Computed properties of Cu2AlGaSSe3 (P1)

This crystal was built from Ag2Al2SSe3 (C2) by replacing 50% of the Al by Ga in an ordered pattern, then replacing Ag by Cu.

r2SCAN: meta-GGA DFT (VASP), gave the structure
G0W0@r2SCAN: many-body GW (VASP), at the r2SCAN geometry
PBEsol: plane-wave DFT (VASP), relaxed for itself

Computing times, on virtual CPUs of a shared Intel Xeon server
Method | k-points | One run
r2SCAN (VASP) | 5×5×5 | 5.4 min on 4 CPUs
PBEsol (VASP) | 5×5×5 | 3.7 min on 1 CPU
rSCAN (VASP) | 5×5×5 | 11 min on 2 CPUs
MN15-L (VASP) | 5×5×5 | 16 min on 8 CPUs
M06-HF (VASP) | 3×3×3 | 10 min on 8 CPUs
HSE06 (VASP) | 3×3×3 | 4 min on 8 CPUs
G0W0@r2SCAN (VASP) | 3×3×3 | 21 min on 16 CPUs
evGW0@r2SCAN (VASP) | 2×2×2 | 15 min on 16 CPUs
One run is the wall time to compute the 8-atom cell from scratch, at fixed geometry with those k-points, plus any analysis of its bands, orbitals and charges, which differs between methods.

The G0W0@r2SCAN gap is rough, as its basis and k-mesh aren't fully converged. The formation energy's elemental references include the S8 molecule.

Band gap (eV): r2SCAN gives 1.16, G0W0@r2SCAN gives 1.59, PBEsol gives 0.70
Formation energy (eV/atom): r2SCAN gives −0.710, PBEsol gives −0.577
Volume per atom (Å³): r2SCAN gives 20.85, PBEsol gives 20.56
Bulk modulus (GPa): r2SCAN gives 75, PBEsol gives 76

In r2SCAN the gap is direct; the valence edge is mainly Cu d and Se p. The self-consistent evGW0@r2SCAN in the program VASP gives a band gap of 1.57 eV. M06-HF typically makes a semiconductor's gap 4.5 eV too wide. The hybrid M06-HF in the program VASP disagrees on the band gap, giving 7.59 eV. The hybrid HSE06 in the program VASP disagrees on the band gap, giving 1.99 eV.

At 0 K, PBEsol finds no imaginary vibration at the zone centre.

Triclinic, P1 (No. 1), with a = 5.523 Å, b = 5.533 Å, c = 6.696 Å, α = 114.3°, β = 114.0°, γ = 90.0°
Ga (0.621, 0.395, 0.753)
Al (0.379, 0.642, 0.245)
S (0.499, 0.756, 0.002)
Se (0.003, 0.264, 0.003), (0.246, 0.011, 0.498), (0.752, 0.516, 0.498)
Cu (0.148, 0.882, 0.765), (0.852, 0.117, 0.237)